VCoGe (P63mc)

VCoGe was derived from VCoGe (F-43m) by rearranging the V and Ge atoms into a pattern of space group P4/nmm, then relaxing it anew from a structure of space group P63mc.

Structure relaxed by PBEsol in the program Quantum ESPRESSO. Relaxed separately: the machine-learned potential PET-OMat-S and r2SCAN (VASP).

Computing times, on virtual CPUs of a shared AMD EPYC server
Method | k-points | One run
PBEsol (Quantum ESPRESSO) | 11×11×7 | 88 s on 2 CPUs
r2SCAN (VASP) | 11×11×7 | not given
rMS-RPBEl (VASP) | 11×11×7 | not given
HSE06 (VASP) | 6×6×4 | not given
RPA@r2SCAN (VASP) | n/a | not given
PET-OMat-S | n/a | under 1 s on 1 CPU
One run is the wall time to compute the 6-atom cell from scratch, at fixed geometry with those k-points, plus any analysis of its bands, orbitals and charges, which differs between methods. The RPA's time for a cell covers about twenty starts of its program, on the primitive cell and several k-meshes, which count as one run.

The properties listed below are for a state with no moment on Co. The density of states is a broadened average over interpolated bands, and can be 20% or more from the value at the Fermi level itself.

The crystal is hexagonal (P63mc). Its primitive cell in POSCAR format:
VCoGe
1.0
3.9198 0 0
-1.9599 3.3946 0
0 0 5.7031
V Co Ge
2 2 2
Direct
0 0 0.9987
0 0 0.4987
0.3333 0.6667 0.1544
0.6667 0.3333 0.6544
0.3333 0.6667 0.7465
0.6667 0.3333 0.2465

Property | Method and value
Formation energy (eV/atom) | PBEsol gives −0.351, PET-OMat-S gives −0.279, r2SCAN gives −0.265
Volume per atom (Å³) | PBEsol gives 12.65, PET-OMat-S gives 13.01, r2SCAN gives 12.96
Bulk modulus (GPa) | PBEsol gives 181, PET-OMat-S gives 137, r2SCAN gives 171
Density of states at E_F (states/eV per atom) | PBEsol gives 0.38, r2SCAN gives 0.27
Shear modulus (GPa) | PBEsol gives 81, PET-OMat-S gives 47, r2SCAN gives 82
Debye temperature from elasticity (K) | PBEsol gives 455, PET-OMat-S gives 351, r2SCAN gives 459
Highest phonon at Γ (cm⁻¹) | PBEsol gives 316, PET-OMat-S gives 286, r2SCAN gives 331

It has no band gap in PBEsol, and the states at the Fermi level are mainly V d and Co d.

At 0 K, PBEsol finds no imaginary vibration at the zone centre. In PBEsol another structure, of space group F-43m, lies 86 meV/atom lower. The RPA's numerical error is about 5 meV per atom in a crystal with a clear gap and 15 in one without, or at times three times that, so it doesn't resolve smaller differences. Its formation energies count from magnetic elements whose own energies can be 0.1 to 0.2 eV per atom off. In RPA@r2SCAN (VASP), at the PBEsol geometry and so with some strain energy, this crystal's formation energy from the elements is −0.293 eV/atom, and another structure, of space group F-43m, lies 58 meV/atom lower.